Relaxed structures: Mg5Bi

The outermost plane of Mg on both faces of a (10-10) film of Mg5Bi was replaced by Al, Cd or In. The film has 30 atoms in its cell. They relaxed, at the in-plane lattice that an earlier step gave it.

A (10-10) film of Mg5Bi, about 8 Å thick ({11-20} on the underlying hexagonal axes), relaxed in PBEsol:
30
Lattice="5.5525 0 0 0 15.9929 0 0 0 19.4287" pbc="T T F"
Mg 2.883 2.644 6.407
Mg 2.74 8.006 6.489
Mg 4.471 5.367 6.582
Mg 4.498 0.032 6.686
Mg 4.513 10.525 6.703
Bi 2.949 13.231 6.942
Bi 0.125 2.751 8.047
Mg 1.809 5.403 8.005
Mg 5.546 7.941 7.954
Mg 1.806 0.026 8.104
Mg 1.74 10.559 8.141
Mg 0.126 13.356 8.198
Mg 2.868 2.742 9.515
Mg 4.629 0 9.714
Mg 4.615 5.403 9.657
Bi 2.831 7.996 9.714
Mg 4.615 10.59 9.771
Mg 2.868 13.251 9.914
Mg 0.126 2.637 11.23
Mg 1.74 5.434 11.288
Mg 1.806 15.967 11.325
Mg 1.809 10.59 11.424
Bi 0.125 13.242 11.381
Mg 5.546 8.052 11.475
Bi 2.949 2.762 12.487
Mg 4.513 5.468 12.726
Mg 4.498 15.961 12.743
Mg 4.471 10.626 12.846
Mg 2.74 7.987 12.94
Mg 2.883 13.349 13.022

A (10-10) film of Mg5Bi, about 8 Å thick ({11-20} on the underlying hexagonal axes), relaxed in r2SCAN:
30
Lattice="5.5525 0 0 0 15.9929 0 0 0 19.4287" pbc="T T F"
Mg 2.906 2.631 6.424
Mg 2.724 7.997 6.494
Mg 4.443 5.345 6.606
Mg 4.507 0.037 6.693
Mg 4.505 10.522 6.693
Bi 2.966 13.229 6.911
Mg 5.52 7.936 7.944
Mg 1.797 5.403 8.029
Mg 1.829 0.027 8.106
Bi 0.147 2.751 8.064
Mg 1.734 10.555 8.116
Mg 0.141 13.348 8.174
Mg 2.881 2.75 9.539
Mg 4.659 0 9.714
Mg 4.604 5.416 9.673
Bi 2.774 7.996 9.714
Mg 4.604 10.577 9.756
Mg 2.881 13.243 9.89
Mg 0.141 2.645 11.255
Mg 1.734 5.438 11.313
Mg 1.829 15.966 11.323
Mg 1.797 10.59 11.4
Bi 0.147 13.242 11.365
Mg 5.52 8.057 11.484
Bi 2.966 2.764 12.518
Mg 4.505 5.471 12.736
Mg 4.507 15.956 12.736
Mg 4.443 10.648 12.822
Mg 2.724 7.996 12.935
Mg 2.906 13.362 13.005

A (10-10) film of Mg5Bi, about 8 Å thick ({11-20} on the underlying hexagonal axes), with Al for the outermost Mg, relaxed in PBEsol:
30
Lattice="5.5525 0 0 0 15.9929 0 0 0 19.6159" pbc="T T F"
Bi 3.381 13.832 6.442
Mg 5.527 8.21 6.794
Mg 4.908 0.614 6.871
Mg 3.969 10.876 6.935
Al 4.054 5.707 7.003
Al 2.769 8.072 7.335
Al 3.523 3.096 7.498
Mg 1.298 5.55 7.619
Mg 0.596 13.79 7.573
Mg 2.261 0.383 8.265
Mg 1.183 10.696 8.334
Bi 0.662 3 9.018
Mg 3.41 12.864 9.237
Mg 5.039 0 9.808
Mg 3.86 6.341 9.833
Bi 0.996 7.996 9.808
Mg 3.86 9.652 9.783
Mg 3.41 3.129 10.379
Bi 0.662 12.993 10.598
Mg 1.183 5.297 11.282
Mg 2.261 15.61 11.351
Mg 0.596 2.202 12.043
Mg 1.298 10.443 11.997
Al 3.523 12.896 12.118
Al 2.769 7.921 12.281
Al 4.054 10.286 12.613
Mg 3.969 5.117 12.681
Mg 4.908 15.379 12.745
Mg 5.527 7.783 12.822
Bi 3.381 2.161 13.174

A (10-10) film of Mg5Bi, about 8 Å thick ({11-20} on the underlying hexagonal axes), with Al for the outermost Mg, relaxed in r2SCAN:
30
Lattice="5.5525 0 0 0 15.9929 0 0 0 19.6159" pbc="T T F"
Bi 3.409 13.797 6.418
Mg 5.482 8.157 6.808
Mg 4.909 0.563 6.862
Mg 3.945 10.826 6.914
Al 4.018 5.67 7.015
Al 2.731 8.028 7.293
Al 3.578 3.06 7.507
Mg 1.264 5.512 7.614
Mg 0.625 13.772 7.553
Mg 2.276 0.374 8.262
Mg 1.157 10.662 8.312
Bi 0.712 2.974 9.041
Mg 3.452 12.772 9.212
Mg 5.064 0 9.808
Bi 0.991 7.996 9.808
Mg 3.833 9.614 9.761
Mg 3.833 6.379 9.854
Mg 3.452 3.221 10.404
Bi 0.712 13.019 10.575
Mg 1.157 5.331 11.304
Mg 2.276 15.619 11.354
Mg 1.264 10.481 12.002
Mg 0.625 2.22 12.063
Al 3.578 12.933 12.108
Al 2.731 7.965 12.322
Al 4.018 10.323 12.601
Mg 3.945 5.167 12.702
Mg 5.482 7.836 12.808
Mg 4.909 15.43 12.754
Bi 3.409 2.196 13.198

A (10-10) film of Mg5Bi, about 8 Å thick ({11-20} on the underlying hexagonal axes), with Cd for the outermost Mg, relaxed in PBEsol:
30
Lattice="5.5525 0 0 0 15.9929 0 0 0 19.6159" pbc="T T F"
Bi 3.372 14.153 6.379
Cd 3.917 6.13 6.746
Cd 2.464 8.645 6.657
Mg 4.919 0.885 6.895
Mg 4.069 11.206 7.007
Cd 3.301 3.293 7.252
Mg 0.571 13.909 7.512
Mg 1.218 5.755 7.632
Mg 5.189 8.382 7.983
Mg 2.234 0.459 8.227
Mg 1.396 10.814 8.401
Bi 0.566 3.048 9.115
Mg 3.3 13.415 9.253
Mg 4.163 5.478 9.595
Mg 5.103 0 9.808
Bi 2.376 7.996 9.808
Mg 4.163 10.515 10.021
Mg 3.3 2.578 10.363
Bi 0.566 12.945 10.501
Mg 1.396 5.179 11.215
Mg 2.234 15.534 11.389
Mg 5.189 7.611 11.632
Mg 1.218 10.238 11.984
Mg 0.571 2.084 12.104
Cd 3.301 12.7 12.364
Mg 4.069 4.787 12.609
Mg 4.919 15.108 12.721
Cd 3.917 9.863 12.87
Cd 2.464 7.348 12.959
Bi 3.372 1.84 13.237

A (10-10) film of Mg5Bi, about 8 Å thick ({11-20} on the underlying hexagonal axes), with Cd for the outermost Mg, relaxed in r2SCAN:
30
Lattice="5.5525 0 0 0 15.9929 0 0 0 19.6159" pbc="T T F"
Bi 3.391 14.131 6.34
Cd 2.447 8.647 6.617
Cd 3.911 6.122 6.707
Mg 4.915 0.858 6.892
Mg 4.068 11.202 7.022
Cd 3.293 3.274 7.174
Mg 0.586 13.924 7.497
Mg 1.214 5.746 7.628
Mg 5.172 8.369 7.977
Mg 2.235 0.46 8.224
Mg 1.397 10.784 8.418
Bi 0.573 3.052 9.156
Mg 3.305 13.414 9.237
Mg 4.171 5.488 9.581
Mg 5.122 0 9.808
Bi 2.361 7.996 9.808
Mg 4.171 10.505 10.035
Mg 3.305 2.579 10.379
Bi 0.573 12.941 10.46
Mg 1.397 5.209 11.198
Mg 2.235 15.533 11.392
Mg 5.172 7.624 11.639
Mg 1.214 10.247 11.988
Mg 0.586 2.069 12.118
Cd 3.293 12.719 12.442
Mg 4.068 4.791 12.594
Mg 4.915 15.135 12.724
Cd 3.911 9.871 12.909
Cd 2.447 7.346 12.999
Bi 3.391 1.862 13.276

A (10-10) film of Mg5Bi, about 8 Å thick ({11-20} on the underlying hexagonal axes), with In for the outermost Mg, relaxed in PBEsol:
30
Lattice="5.5525 0 0 0 15.9929 0 0 0 19.6159" pbc="T T F"
In 4.096 5.94 6.233
Bi 3.342 13.994 6.402
In 2.401 8.482 6.665
Mg 4.955 0.632 6.828
In 3.41 3.169 7.124
Mg 4.042 11.095 7.196
Mg 1.296 5.636 7.419
Mg 0.554 13.73 7.54
Mg 5.133 8.241 8.039
Mg 2.252 0.353 8.216
Mg 1.32 10.769 8.575
Bi 0.578 2.988 8.986
Mg 4.091 5.491 9.348
Mg 3.303 13.374 9.315
Mg 5.095 0 9.808
Bi 2.199 7.996 9.808
Mg 3.303 2.619 10.3
Mg 4.091 10.501 10.268
Bi 0.578 13.005 10.63
Mg 1.32 5.224 11.04
Mg 2.252 15.64 11.4
Mg 5.133 7.752 11.577
Mg 0.554 2.263 12.076
Mg 1.296 10.357 12.197
Mg 4.042 4.898 12.42
In 3.41 12.824 12.492
Mg 4.955 15.361 12.788
In 2.401 7.51 12.951
Bi 3.342 1.999 13.214
In 4.096 10.053 13.383

A (10-10) film of Mg5Bi, about 8 Å thick ({11-20} on the underlying hexagonal axes), with In for the outermost Mg, relaxed in r2SCAN:
30
Lattice="5.5525 0 0 0 15.9929 0 0 0 19.6159" pbc="T T F"
In 4.127 5.93 6.203
Bi 3.328 13.973 6.383
In 2.446 8.483 6.643
Mg 4.907 0.61 6.831
In 3.405 3.165 7.066
Mg 4.04 11.088 7.201
Mg 1.324 5.642 7.399
Mg 0.536 13.743 7.547
Mg 5.172 8.241 8.01
Mg 2.218 0.352 8.219
Mg 1.328 10.759 8.596
Bi 0.555 2.994 8.982
Mg 4.107 5.5 9.338
Mg 3.283 13.36 9.313
Mg 5.074 0 9.808
Bi 2.211 7.996 9.808
Mg 3.283 2.633 10.303
Mg 4.107 10.493 10.278
Bi 0.555 12.999 10.634
Mg 1.328 5.234 11.02
Mg 2.218 15.641 11.397
Mg 5.172 7.752 11.606
Mg 0.536 2.25 12.069
Mg 1.324 10.351 12.217
Mg 4.04 4.905 12.415
In 3.405 12.828 12.55
Mg 4.907 15.383 12.785
In 2.446 7.51 12.973
Bi 3.328 2.019 13.233
In 4.127 10.063 13.413
